Relaxed structures: AlIn3NP3

Shear strain was applied to AlIn3NP3 between [100] and [010]. The strain is the decrease of the right angle between them, in hundredths of a radian. Indices refer to the conventional cell of the ordered crystal (Cm). Only the atoms relaxed in the strained cells.

AlIn3NP3 (Cm), relaxed in optPBE-vdW (VASP):
{"group": "Cm", "cell": {"a": 12.985, "b": 3.991, "c": 6.932, "beta": 100.53}, "sites": [["Al", "2a", 0.411, 0.5, 0.3063], ["In", "2a", 0.1894, 0.5, 0.5253], ["In", "2a", 0.2034, 0, 0.1013], ["In", "2a", 0.4476, 0, 0.8124], ["N", "2a", 0.2629, 0.5, 0.255], ["P", "2a", 0.002, 0, 0.0344], ["P", "2a", 0.2476, 0, 0.7494], ["P", "2a", 0.4862, 0, 0.4659]]}

AlIn3NP3 (Cm), +1.2% shear strain between [100] and [010], relaxed in r2SCAN (our DFT code):
8
Lattice="-6.4325 -2.013 -0.0016 -6.4089 1.9359 -0.0016 1.2689 0.0076 -6.7218" pbc="T T T"
P -11.581 -0.076 -6.495
In -9.083 -0.047 -6.042
N -2.11 -0.009 -5.013
Al -0.266 -0.006 -4.665
P -5.919 -0.045 -3.584
In -3.387 -0.012 -3.196
P -9.344 -0.052 -1.689
In -6.858 -0.044 -1.257

AlIn3NP3 (Cm), +1.2% shear strain between [100] and [010], relaxed in PBEsol (our DFT code):
8
Lattice="-6.4163 -2.0054 -0.0001 -6.3927 1.9286 -0.0001 1.2673 0.0076 -6.6915" pbc="T T T"
P -11.55 -0.075 -6.461
In -9.06 -0.047 -6.01
N -2.116 -0.01 -4.993
Al -0.27 -0.007 -4.644
P -5.895 -0.046 -3.569
In -3.375 -0.011 -3.18
P -9.317 -0.052 -1.676
In -6.836 -0.043 -1.253

AlIn3NP3 (Cm), +1.2% shear strain between [100] and [010], relaxed in PBE0 (our DFT code):
8
Lattice="-6.4207 -2.0063 -0.0059 -6.3971 1.9294 -0.0059 1.2622 0.0076 -6.7122" pbc="T T T"
P -11.563 -0.075 -6.496
In -9.072 -0.048 -6.043
N -2.116 -0.01 -5.008
Al -0.273 -0.007 -4.66
P -5.906 -0.045 -3.581
In -3.38 -0.012 -3.192
P -9.325 -0.052 -1.691
In -6.845 -0.043 -1.262

AlIn3NP3 (Cm), +2.4% shear strain between [100] and [010], relaxed in r2SCAN (our DFT code):
8
Lattice="-6.4444 -2.0516 -0.0016 -6.397 1.8973 -0.0016 1.2689 0.0153 -6.7218" pbc="T T T"
P -5.137 1.899 -6.493
In -9.083 -0.094 -6.042
N -2.11 -0.018 -5.013
Al -0.266 -0.012 -4.665
P -5.919 -0.09 -3.585
In -3.387 -0.024 -3.196
P -9.345 -0.104 -1.689
In -6.858 -0.087 -1.258

AlIn3NP3 (Cm), +2.4% shear strain between [100] and [010], relaxed in PBEsol (our DFT code):
8
Lattice="-6.4281 -2.0439 -0.0001 -6.3809 1.8902 -0.0001 1.2673 0.0152 -6.6915" pbc="T T T"
P -5.122 1.893 -6.461
In -9.06 -0.094 -6.01
N -2.116 -0.019 -4.993
Al -0.27 -0.014 -4.644
P -5.895 -0.092 -3.569
In -3.375 -0.023 -3.18
P -9.317 -0.104 -1.676
In -6.836 -0.086 -1.253

AlIn3NP3 (Cm), +2.4% shear strain between [100] and [010], relaxed in PBE0 (our DFT code):
8
Lattice="-6.4325 -2.0447 -0.0059 -6.3853 1.8909 -0.0058 1.2622 0.0152 -6.7122" pbc="T T T"
P -5.13 1.895 -6.49
In -9.072 -0.095 -6.043
N -2.116 -0.02 -5.008
Al -0.273 -0.013 -4.66
P -5.906 -0.09 -3.581
In -3.38 -0.024 -3.192
P -9.326 -0.104 -1.691
In -6.845 -0.085 -1.262

AlIn3NP3 (Cm), +3.6% shear strain between [100] and [010], relaxed in r2SCAN (our DFT code):
8
Lattice="-6.4562 -2.0902 -0.0016 -6.3852 1.8587 -0.0016 1.2689 0.0229 -6.7218" pbc="T T T"
P -5.125 1.861 -6.493
In -9.084 -0.141 -6.042
N -2.11 -0.027 -5.012
Al -0.266 -0.019 -4.665
P -5.919 -0.136 -3.585
In -3.387 -0.036 -3.196
P -9.345 -0.157 -1.689
In -6.858 -0.131 -1.258

AlIn3NP3 (Cm), +3.6% shear strain between [100] and [010], relaxed in PBEsol (our DFT code):
8
Lattice="-6.4399 -2.0823 -0.0001 -6.3691 1.8517 -0.0001 1.2673 0.0228 -6.6915" pbc="T T T"
P -5.11 1.856 -6.461
In -9.061 -0.14 -6.01
N -2.116 -0.029 -4.993
Al -0.27 -0.021 -4.644
P -5.895 -0.138 -3.569
In -3.375 -0.034 -3.18
P -9.317 -0.155 -1.676
In -6.836 -0.128 -1.253

AlIn3NP3 (Cm), +3.6% shear strain between [100] and [010], relaxed in optPBE-vdW (VASP):
8
Lattice="-6.5286 -2.1124 -0.0091 -6.4568 1.8785 -0.009 1.2754 0.0231 -6.8138" pbc="T T T"
P -5.2 1.883 -6.589
In -9.198 -0.144 -6.138
N -2.129 -0.028 -5.08
Al -0.27 -0.019 -4.729
P -5.99 -0.137 -3.649
In -3.429 -0.037 -3.24
P -9.451 -0.159 -1.721
In -6.934 -0.131 -1.289

AlIn3NP3 (Cm), +3.6% shear strain between [100] and [010], relaxed in PBE0 (our DFT code):
8
Lattice="-6.4443 -2.0832 -0.0059 -6.3735 1.8525 -0.0058 1.2622 0.0228 -6.7122" pbc="T T T"
P -5.118 1.858 -6.49
In -9.072 -0.143 -6.043
N -2.116 -0.03 -5.007
Al -0.273 -0.02 -4.66
P -5.905 -0.135 -3.582
In -3.38 -0.035 -3.192
P -9.326 -0.156 -1.691
In -6.845 -0.128 -1.262
